Relaxed structures: TiAu2

In TiAu2, every Ti atom was replaced by Mn or Ta. Each began in the structure of TiAu2, and the atoms and the lattice relaxed within its symmetry.

TiAu2 (I4/mmm), spin-polarized, relaxed in vdW-DF-cx (SIESTA):
{"group": "I4/mmm", "cell": {"a": 3.393, "c": 8.628}, "sites": [["Au", "4e", 0, 0, 0.3362], ["Ti", "2a", 0, 0, 0]]}

MnAu2 (I4/mmm), spin-polarized, relaxed in TM (VASP):
{"group": "I4/mmm", "cell": {"a": 3.324, "c": 8.741}, "sites": [["Au", "4e", 0, 0, 0.3397], ["Mn", "2a", 0, 0, 0]]}

TaAu2 (I4/mmm), unstable to distortion according to a learned potential, relaxed in PBEsol (our DFT code):
{"group": "I4/mmm", "cell": {"a": 3.411, "c": 8.751}, "sites": [["Au", "4e", 0, 0, 0.3312], ["Ta", "2a", 0, 0, 0]]}

TaAu2 (I4/mmm), unstable to distortion according to a learned potential, relaxed in TM (VASP):
{"group": "I4/mmm", "cell": {"a": 3.394, "c": 8.876}, "sites": [["Au", "4e", 0, 0, 0.3309], ["Ta", "2a", 0, 0, 0]]}

TaAu2 (I4/mmm), unstable to distortion according to a learned potential, relaxed in HSE06 (our DFT code):
{"group": "I4/mmm", "cell": {"a": 3.401, "c": 8.949}, "sites": [["Au", "4e", 0, 0, 0.3311], ["Ta", "2a", 0, 0, 0]]}

TaAu2 (I4/mmm), unstable to distortion according to a learned potential, relaxed in HISS (our DFT code):
{"group": "I4/mmm", "cell": {"a": 3.378, "c": 9.013}, "sites": [["Au", "4e", 0, 0, 0.331], ["Ta", "2a", 0, 0, 0]]}

MnAu2 (I4/mmm), held on the lattice of TiAu2, spin-polarized, relaxed in r2SCAN (our DFT code):
{"group": "I4/mmm", "cell": {"a": 3.435, "c": 8.579}, "sites": [["Au", "4e", 0, 0, 0.3382], ["Mn", "2a", 0, 0, 0]]}

MnAu2 (I4/mmm), held on the lattice of TiAu2, spin-polarized, relaxed in PBEsol (our DFT code):
{"group": "I4/mmm", "cell": {"a": 3.415, "c": 8.459}, "sites": [["Au", "4e", 0, 0, 0.3374], ["Mn", "2a", 0, 0, 0]]}

MnAu2 (I4/mmm), held on the lattice of TiAu2, spin-polarized, relaxed in LDA (VASP):
{"group": "I4/mmm", "cell": {"a": 3.392, "c": 8.385}, "sites": [["Au", "4e", 0, 0, 0.3374], ["Mn", "2a", 0, 0, 0]]}

MnAu2 (I4/mmm), held on the lattice of TiAu2, spin-polarized, relaxed in r2SCAN+rVV10 (our DFT code):
{"group": "I4/mmm", "cell": {"a": 3.418, "c": 8.547}, "sites": [["Au", "4e", 0, 0, 0.3381], ["Mn", "2a", 0, 0, 0]]}

MnAu2 (I4/mmm), held on the lattice of TiAu2, spin-polarized, relaxed in TM (VASP):
{"group": "I4/mmm", "cell": {"a": 3.411, "c": 8.55}, "sites": [["Au", "4e", 0, 0, 0.3379], ["Mn", "2a", 0, 0, 0]]}

MnAu2 (I4/mmm), held on the lattice of TiAu2, spin-polarized, relaxed in HSE06 (our DFT code):
{"group": "I4/mmm", "cell": {"a": 3.426, "c": 8.65}, "sites": [["Au", "4e", 0, 0, 0.3378], ["Mn", "2a", 0, 0, 0]]}

MnAu2 (I4/mmm), held on the lattice of TiAu2, spin-polarized, relaxed in HISS (our DFT code):
{"group": "I4/mmm", "cell": {"a": 3.449, "c": 8.684}, "sites": [["Au", "4e", 0, 0, 0.3375], ["Mn", "2a", 0, 0, 0]]}

MnAu2 (I4/mmm), held on the lattice of TiAu2, spin-polarized, relaxed in vdW-DF-cx (SIESTA):
{"group": "I4/mmm", "cell": {"a": 3.393, "c": 8.627}, "sites": [["Au", "4e", 0, 0, 0.3381], ["Mn", "2a", 0, 0, 0]]}
